Trigonal Sn2ZnTe3 from first principles

Sn2ZnTe3 was built from Sn2GeTe3 (P-3m1) by replacing Ge by Zn.

Method
Structure relaxed by PBE in the program GPAW. Relaxed separately: the machine-learned potential PET-MAD-S 1.6 and PBEsol (VASP).

Computing times, on virtual CPUs of a shared server
Method | k-points | One run
PBE (GPAW) | 10×10×4 | 5.2 min on 2 CPUs
PBEsol (VASP) | 10×10×4 | not given
rSCAN (VASP) | 10×10×4 | not given
PET-MAD-S 1.6 | n/a | under 1 s on 1 CPU
One run is the wall time to compute the 6-atom cell from scratch, at fixed geometry with those k-points, plus any analysis of its bands, orbitals and charges, which differs between methods.

A machine-learned potential finds that this structure, once disturbed, distorts and gains at least 67 meV per atom. The density of states is a broadened average over interpolated bands, and can be 20% or more from the value at the Fermi level itself. The orbitals' densities at the program's own Fermi level add up to more than the PBE density of states. Two such values in three are over 10% too low, and some by half.

Structure
{"space_group": "P-3m1 (No. 164)", "abc_angstrom": [4.372, 4.372, 10.698], "angles": [90, 90, 120], "sites": [["Zn", "1b", 0, 0, 0.5], ["Sn", "2d", 0.6667, 0.3333, 0.1774], ["Te", "2d", 0.3333, 0.6667, 0.3569], ["Te", "1a", 0, 0, 0]]}

Stability
At 0 K, PET-MAD-S 1.6 finds it unstable, with imaginary vibration at the zone centre (down to 52i cm⁻¹).

Properties
Method | Formation energy (eV/atom) | Volume per atom (Å³) | Bulk modulus (GPa) | Density of states at E_F (states/eV per atom)
PBE | −0.222 | 29.52 | n/a | 0.21
PET-MAD-S 1.6 | −0.255 | 29.11 | 43 | n/a
PBEsol | −0.232 | 28.07 | n/a | 0.25

It has no band gap in PBE.